Orthorhombic YPdZn2Al from first principles

YPdZn2Al was built from LaPdZn2Al (Imm2) by replacing La by Y.

Method
We optimised the atoms and lattice with plane-wave PBEsol, keeping the symmetry. For comparison we relaxed it with the hybrid HSE06, the machine-learned potential MACE-MPA-0 and r2SCAN.

Computing times, on virtual CPUs of a shared AMD EPYC server
Method | k-points | One run
PBEsol | 9×9×9 | 52 s on 1 CPU
r2SCAN | 9×9×9 | 42 s on 1 CPU
HSE06 | 7×7×7 | 58 s on 4 CPUs
HSEsol | 7×7×7 | 46 s on 4 CPUs
MACE-MPA-0 | n/a | under 1 s on 1 CPU
One run is the wall time to compute the 5-atom cell from scratch, at fixed geometry with those k-points, plus any analysis of its bands, orbitals and charges, which differs between methods.

HSE06 tends to make a metal's bands too wide and its moments too large, so a GGA is often nearer to measurement. The density of states is a broadened average over interpolated bands, and can be 20% or more from the value at the Fermi level itself.

Structure
{"space_group": "Imm2 (No. 44)", "abc_angstrom": [3.92, 3.962, 11.459], "angles": [90, 90, 90], "sites": [["Al", "2b", 0, 0.5, 0.2468], ["Zn", "2a", 0, 0, 0.3925], ["Zn", "2b", 0.5, 0, 0.2535], ["Pd", "2a", 0, 0, 0.6097], ["Y", "2a", 0, 0, 0.0017]]}

Stability
At 0 K, PBEsol finds no imaginary vibration at the zone centre.

Properties
Formation energy (eV/atom): PBEsol gives −0.552, HSE06 gives −0.613, MACE-MPA-0 gives −0.553, r2SCAN gives −0.589
Volume per atom (Å³): PBEsol gives 17.79, HSE06 gives 18.50, MACE-MPA-0 gives 18.63, r2SCAN gives 18.18
Bulk modulus (GPa): PBEsol gives 97, HSE06 gives 87, MACE-MPA-0 gives 77, r2SCAN gives 96
Density of states at E_F (states/eV per atom): PBEsol gives 0.50, HSE06 gives 0.44, r2SCAN gives 0.48
Shear modulus (GPa): PBEsol gives 24, HSE06 gives 26, MACE-MPA-0 gives 21, r2SCAN gives 25
Debye temperature from elasticity (K): PBEsol gives 247, HSE06 gives 254, MACE-MPA-0 gives 231, r2SCAN gives 253

It has no band gap in PBEsol. It has none in HSE06 or HSEsol either.